Relaxed structures: Ba2SrPbO

The amount of Zr in strained Ba2SrPbO was varied, by putting it in place of one Sr atom in cells of 30 and 20 atoms. In each cell the atoms and the lattice normal to the strained plane relaxed.

Ba2SrPbO (P4/mmm), under +3.6% of biaxial strain in the (001) plane, relaxed in PBE (VASP):
{"group": "P4/mmm", "cell": {"a": 5.704, "c": 5.156}, "sites": [["Ba", "2e", 0, 0.5, 0.5], ["O", "1d", 0.5, 0.5, 0.5], ["Pb", "1a", 0, 0, 0], ["Sr", "1c", 0.5, 0.5, 0]]}

Zr substituting for Sr in Ba2SrPbO (P4/mmm), under +3.6% of biaxial strain in the (001) plane, 16.7% Zr, spin-polarized, relaxed in PBE (VASP):
30
Lattice="-5.7036 -5.7036 0.0004 5.7036 -5.7036 0.0004 0 -0.0011 15.3925" pbc="T T T"
O 2.851 -8.517 2.03
Ba -2.853 -5.653 2.185
Ba 0.006 -8.566 2.441
Ba -0.008 -2.862 2.441
O 2.851 -2.878 2.512
Ba 2.851 -5.675 2.72
Sr -2.853 -8.347 5.021
Pb -5.632 -5.718 5.09
Pb -0.073 -5.718 5.09
Sr -2.853 -3.008 5.247
Ba -0.061 -8.557 7.691
O -2.853 -8.541 7.692
Ba -2.853 -5.761 7.702
Ba 2.851 -5.635 7.683
O -2.853 -2.89 7.691
Ba 0.059 -2.854 7.69
Sr -2.853 -2.987 10.135
Pb -5.64 -5.721 10.294
Pb -0.066 -5.721 10.294
Sr -2.853 -8.367 10.361
Ba 2.851 -5.677 12.671
Ba 0.006 -8.568 12.944
Ba -0.008 -2.864 12.944
O 2.851 -2.88 12.871
Ba -2.853 -5.656 13.188
O 2.851 -8.518 13.355
Zr 2.851 -8.148 15.388
Pb 0.26 -5.861 15.389
Pb 5.442 -5.861 15.389
Sr 2.851 -3.174 15.388

Zr substituting for Sr in Ba2SrPbO (P4/mmm), under +3.6% of biaxial strain in the (001) plane, 25% Zr, spin-polarized, relaxed in PBE (VASP):
{"group": "I4/mmm", "cell": {"a": 11.407, "c": 10.12}, "sites": [["Ba", "16n", 0, 0.2512, 0.2373], ["O", "4d", 0, 0.5, 0.25], ["O", "4e", 0, 0, 0.2043], ["Pb", "8h", 0.2399, 0.2399, 0.5], ["Sr", "2b", 0, 0, 0.5], ["Sr", "4c", 0, 0.5, 0], ["Zr", "2a", 0, 0, 0]]}
